Relaxed structures: MgVO2

In MgVO2, one V atom in 8 was replaced by Ti, Zr or Mo. All runs used one cell of 32 atoms, in which the atoms and the lattice relaxed.

MgVO2 (I41/amd), spin-polarized, relaxed in r2SCAN+D3(BJ):
{"group": "I4_1/amd", "origin": 2, "cell": {"a": 5.998, "c": 8.412}, "sites": [["Mg", "8c", 0, 0, 0], ["O", "16h", 0, 0.007, 0.7551], ["V", "8d", 0, 0, 0.5]]}

Ti substituting for V in MgVO2 (I41/amd), 1 in 8, spin-polarized, relaxed in r2SCAN:
{"group": "P2/m", "cell": {"a": 6.006, "b": 6.04, "c": 8.481, "beta": 90.34}, "sites": [["Mg", "1a", 0, 0, 0], ["Mg", "1d", 0.5, 0, 0], ["Mg", "1f", 0, 0.5, 0.5], ["Mg", "1h", 0.5, 0.5, 0.5], ["Mg", "4o", 0.2509, 0.2498, 0.7481], ["O", "2m", 0.0074, 0, 0.7552], ["O", "2m", 0.4946, 0, 0.7551], ["O", "2n", 0.0098, 0.5, 0.7394], ["O", "2n", 0.4942, 0.5, 0.7461], ["O", "4o", 0.2509, 0.2563, 0.5039], ["O", "4o", 0.2511, 0.2427, 0.9937], ["Ti", "1b", 0, 0.5, 0], ["V", "1c", 0, 0, 0.5], ["V", "1e", 0.5, 0.5, 0], ["V", "1g", 0.5, 0, 0.5], ["V", "4o", 0.2476, 0.2511, 0.2493]]}

Ti substituting for V in MgVO2 (I41/amd), 1 in 8, spin-polarized, relaxed in PBEsol:
{"group": "P2/m", "cell": {"a": 5.947, "b": 5.963, "c": 8.386, "beta": 90.56}, "sites": [["Mg", "1a", 0, 0, 0], ["Mg", "1d", 0.5, 0, 0], ["Mg", "1f", 0, 0.5, 0.5], ["Mg", "1h", 0.5, 0.5, 0.5], ["Mg", "4o", 0.2524, 0.2493, 0.7489], ["O", "2m", 0.0067, 0, 0.7542], ["O", "2m", 0.4972, 0, 0.754], ["O", "2n", 0.0118, 0.5, 0.7403], ["O", "2n", 0.4959, 0.5, 0.7457], ["O", "4o", 0.2506, 0.2547, 0.5029], ["O", "4o", 0.2519, 0.2407, 0.9933], ["Ti", "1b", 0, 0.5, 0], ["V", "1c", 0, 0, 0.5], ["V", "1e", 0.5, 0.5, 0], ["V", "1g", 0.5, 0, 0.5], ["V", "4o", 0.246, 0.2527, 0.2467]]}

Ti substituting for V in MgVO2 (I41/amd), 1 in 8, spin-polarized, relaxed in r2SCAN+D3(BJ):
{"group": "P2/m", "cell": {"a": 5.976, "b": 6.011, "c": 8.439, "beta": 90.36}, "sites": [["Mg", "1a", 0, 0, 0], ["Mg", "1d", 0.5, 0, 0], ["Mg", "1f", 0, 0.5, 0.5], ["Mg", "1h", 0.5, 0.5, 0.5], ["Mg", "4o", 0.251, 0.2498, 0.7482], ["O", "2m", 0.0077, 0, 0.7553], ["O", "2m", 0.4944, 0, 0.7552], ["O", "2n", 0.0101, 0.5, 0.7394], ["O", "2n", 0.494, 0.5, 0.746], ["O", "4o", 0.2508, 0.2566, 0.504], ["O", "4o", 0.2513, 0.2423, 0.9935], ["Ti", "1b", 0, 0.5, 0], ["V", "1c", 0, 0, 0.5], ["V", "1e", 0.5, 0.5, 0], ["V", "1g", 0.5, 0, 0.5], ["V", "4o", 0.2475, 0.2511, 0.2492]]}

Ti substituting for V in MgVO2 (I41/amd), 1 in 8, spin-polarized, relaxed in HSE06:
{"group": "P2/m", "cell": {"a": 6.015, "b": 6.04, "c": 8.493, "beta": 90.27}, "sites": [["Mg", "1a", 0, 0, 0], ["Mg", "1d", 0.5, 0, 0], ["Mg", "1f", 0, 0.5, 0.5], ["Mg", "1h", 0.5, 0.5, 0.5], ["Mg", "4o", 0.2505, 0.25, 0.7483], ["O", "2m", 0.0069, 0, 0.7547], ["O", "2m", 0.4946, 0, 0.7548], ["O", "2n", 0.0086, 0.5, 0.7395], ["O", "2n", 0.4943, 0.5, 0.7464], ["O", "4o", 0.2507, 0.243, 0.9944], ["O", "4o", 0.2509, 0.2558, 0.5038], ["Ti", "1b", 0, 0.5, 0], ["V", "1c", 0, 0, 0.5], ["V", "1e", 0.5, 0.5, 0], ["V", "1g", 0.5, 0, 0.5], ["V", "4o", 0.2482, 0.2509, 0.2498]]}

Zr substituting for V in MgVO2 (I41/amd), 1 in 8, spin-polarized, relaxed in r2SCAN:
{"group": "P2/m", "cell": {"a": 6.038, "b": 6.07, "c": 8.515, "beta": 91.39}, "sites": [["Mg", "1a", 0, 0, 0], ["Mg", "1d", 0.5, 0, 0], ["Mg", "1f", 0, 0.5, 0.5], ["Mg", "1h", 0.5, 0.5, 0.5], ["Mg", "4o", 0.2569, 0.2472, 0.7442], ["O", "2m", 0.0089, 0, 0.7547], ["O", "2m", 0.4991, 0, 0.2463], ["O", "2n", 0.0213, 0.5, 0.7327], ["O", "2n", 0.4976, 0.5, 0.7463], ["O", "4o", 0.2514, 0.2552, 0.5009], ["O", "4o", 0.2583, 0.2366, 0.9894], ["V", "1c", 0, 0, 0.5], ["V", "1e", 0.5, 0.5, 0], ["V", "1g", 0.5, 0, 0.5], ["V", "4o", 0.242, 0.2539, 0.2459], ["Zr", "1b", 0, 0.5, 0]]}

Zr substituting for V in MgVO2 (I41/amd), 1 in 8, spin-polarized, relaxed in PBEsol (doubtful):
{"group": "P2/m", "cell": {"a": 5.902, "b": 6.085, "c": 8.423, "beta": 90.69}, "sites": [["Mg", "1a", 0, 0, 0], ["Mg", "1d", 0.5, 0, 0], ["Mg", "1f", 0, 0.5, 0.5], ["Mg", "1h", 0.5, 0.5, 0.5], ["Mg", "4o", 0.2549, 0.2468, 0.7469], ["O", "2m", 0.0047, 0, 0.7532], ["O", "2m", 0.4991, 0, 0.2482], ["O", "2n", 0.0118, 0.5, 0.7345], ["O", "2n", 0.496, 0.5, 0.7453], ["O", "4o", 0.2513, 0.2542, 0.5018], ["O", "4o", 0.2572, 0.2316, 0.9917], ["V", "1c", 0, 0, 0.5], ["V", "1e", 0.5, 0.5, 0], ["V", "1g", 0.5, 0, 0.5], ["V", "4o", 0.2459, 0.253, 0.2459], ["Zr", "1b", 0, 0.5, 0]]}

Zr substituting for V in MgVO2 (I41/amd), 1 in 8, spin-polarized, relaxed in r2SCAN+D3(BJ):
{"group": "P2/m", "cell": {"a": 6.008, "b": 6.043, "c": 8.474, "beta": 91.39}, "sites": [["Mg", "1a", 0, 0, 0], ["Mg", "1d", 0.5, 0, 0], ["Mg", "1f", 0, 0.5, 0.5], ["Mg", "1h", 0.5, 0.5, 0.5], ["Mg", "4o", 0.2568, 0.2472, 0.7443], ["O", "2m", 0.0092, 0, 0.7548], ["O", "2m", 0.4992, 0, 0.2462], ["O", "2n", 0.0213, 0.5, 0.7325], ["O", "2n", 0.4973, 0.5, 0.7463], ["O", "4o", 0.2514, 0.2555, 0.5009], ["O", "4o", 0.2583, 0.2362, 0.9893], ["V", "1c", 0, 0, 0.5], ["V", "1e", 0.5, 0.5, 0], ["V", "1g", 0.5, 0, 0.5], ["V", "4o", 0.242, 0.254, 0.2458], ["Zr", "1b", 0, 0.5, 0]]}

Zr substituting for V in MgVO2 (I41/amd), 1 in 8, spin-polarized, relaxed in HSE06:
{"group": "P2/m", "cell": {"a": 6.043, "b": 6.069, "c": 8.528, "beta": 91.23}, "sites": [["Mg", "1a", 0, 0, 0], ["Mg", "1d", 0.5, 0, 0], ["Mg", "1f", 0, 0.5, 0.5], ["Mg", "1h", 0.5, 0.5, 0.5], ["Mg", "4o", 0.2559, 0.2475, 0.7446], ["O", "2m", 0.0084, 0, 0.7544], ["O", "2m", 0.4999, 0, 0.7535], ["O", "2n", 0.0191, 0.5, 0.7327], ["O", "2n", 0.4975, 0.5, 0.747], ["O", "4o", 0.2516, 0.2548, 0.5012], ["O", "4o", 0.2574, 0.2374, 0.9906], ["V", "1c", 0, 0, 0.5], ["V", "1e", 0.5, 0.5, 0], ["V", "1g", 0.5, 0, 0.5], ["V", "4o", 0.243, 0.2533, 0.2469], ["Zr", "1b", 0, 0.5, 0]]}

Mo substituting for V in MgVO2 (I41/amd), 1 in 8, spin-polarized, relaxed in r2SCAN:
{"group": "P2/m", "cell": {"a": 6.024, "b": 6.065, "c": 8.446, "beta": 90.72}, "sites": [["Mg", "1a", 0, 0, 0], ["Mg", "1d", 0.5, 0, 0], ["Mg", "1f", 0, 0.5, 0.5], ["Mg", "1h", 0.5, 0.5, 0.5], ["Mg", "4o", 0.2549, 0.2481, 0.7492], ["Mo", "1b", 0, 0.5, 0], ["O", "2m", 0.0079, 0, 0.7544], ["O", "2m", 0.5, 0, 0.7532], ["O", "2n", 0.0131, 0.5, 0.7414], ["O", "2n", 0.4965, 0.5, 0.7444], ["O", "4o", 0.2499, 0.2566, 0.5027], ["O", "4o", 0.2572, 0.2338, 0.9927], ["V", "1c", 0, 0, 0.5], ["V", "1e", 0.5, 0.5, 0], ["V", "1g", 0.5, 0, 0.5], ["V", "4o", 0.2453, 0.2522, 0.2458]]}

Mo substituting for V in MgVO2 (I41/amd), 1 in 8, spin-polarized, relaxed in PBEsol:
{"group": "P2/m", "cell": {"a": 5.943, "b": 6.026, "c": 8.359, "beta": 90.95}, "sites": [["Mg", "1a", 0, 0, 0], ["Mg", "1d", 0.5, 0, 0], ["Mg", "1f", 0, 0.5, 0.5], ["Mg", "1h", 0.5, 0.5, 0.5], ["Mg", "4o", 0.2556, 0.2481, 0.748], ["Mo", "1b", 0, 0.5, 0], ["O", "2m", 0.0084, 0, 0.7546], ["O", "2m", 0.4959, 0, 0.2465], ["O", "2n", 0.0149, 0.5, 0.7401], ["O", "2n", 0.4972, 0.5, 0.7455], ["O", "4o", 0.2502, 0.2555, 0.5006], ["O", "4o", 0.2574, 0.2358, 0.9919], ["V", "1c", 0, 0, 0.5], ["V", "1e", 0.5, 0.5, 0], ["V", "1g", 0.5, 0, 0.5], ["V", "4o", 0.2424, 0.2541, 0.2441]]}

Mo substituting for V in MgVO2 (I41/amd), 1 in 8, spin-polarized, relaxed in r2SCAN+D3(BJ):
{"group": "P2/m", "cell": {"a": 5.994, "b": 6.035, "c": 8.405, "beta": 90.75}, "sites": [["Mg", "1a", 0, 0, 0], ["Mg", "1d", 0.5, 0, 0], ["Mg", "1f", 0, 0.5, 0.5], ["Mg", "1h", 0.5, 0.5, 0.5], ["Mg", "4o", 0.255, 0.2481, 0.7491], ["Mo", "1b", 0, 0.5, 0], ["O", "2m", 0.0083, 0, 0.7545], ["O", "2m", 0.4999, 0, 0.2467], ["O", "2n", 0.0136, 0.5, 0.7409], ["O", "2n", 0.4963, 0.5, 0.7445], ["O", "4o", 0.25, 0.2567, 0.5026], ["O", "4o", 0.2571, 0.2337, 0.9924], ["V", "1c", 0, 0, 0.5], ["V", "1e", 0.5, 0.5, 0], ["V", "1g", 0.5, 0, 0.5], ["V", "4o", 0.2451, 0.2523, 0.2456]]}

Mo substituting for V in MgVO2 (I41/amd), 1 in 8, spin-polarized, relaxed in HSE06:
{"group": "P2/m", "cell": {"a": 6.032, "b": 6.061, "c": 8.456, "beta": 90.56}, "sites": [["Mg", "1a", 0, 0, 0], ["Mg", "1d", 0.5, 0, 0], ["Mg", "1f", 0, 0.5, 0.5], ["Mg", "1h", 0.5, 0.5, 0.5], ["Mg", "4o", 0.2543, 0.2481, 0.7494], ["Mo", "1b", 0, 0.5, 0], ["O", "2m", 0.0073, 0, 0.7542], ["O", "2m", 0.4986, 0, 0.753], ["O", "2n", 0.0115, 0.5, 0.7431], ["O", "2n", 0.4963, 0.5, 0.7448], ["O", "4o", 0.2497, 0.2564, 0.5031], ["O", "4o", 0.2567, 0.2354, 0.9935], ["V", "1c", 0, 0, 0.5], ["V", "1e", 0.5, 0.5, 0], ["V", "1g", 0.5, 0, 0.5], ["V", "4o", 0.2468, 0.2513, 0.2469]]}

Mo substituting for V in MgVO2 (I41/amd), 1 in 8, spin-polarized, relaxed in LC-ωPBE:
{"group": "P2/m", "cell": {"a": 6.038, "b": 6.064, "c": 8.477, "beta": 90.39}, "sites": [["Mg", "1a", 0, 0, 0], ["Mg", "1d", 0.5, 0, 0], ["Mg", "1f", 0, 0.5, 0.5], ["Mg", "1h", 0.5, 0.5, 0.5], ["Mg", "4o", 0.2537, 0.2479, 0.7495], ["Mo", "1b", 0, 0.5, 0], ["O", "2m", 0.0067, 0, 0.754], ["O", "2m", 0.4973, 0, 0.7524], ["O", "2n", 0.0098, 0.5, 0.7439], ["O", "2n", 0.4957, 0.5, 0.7451], ["O", "4o", 0.2497, 0.2563, 0.5034], ["O", "4o", 0.2567, 0.2359, 0.9941], ["V", "1c", 0, 0, 0.5], ["V", "1e", 0.5, 0.5, 0], ["V", "1g", 0.5, 0, 0.5], ["V", "4o", 0.2483, 0.2504, 0.2481]]}
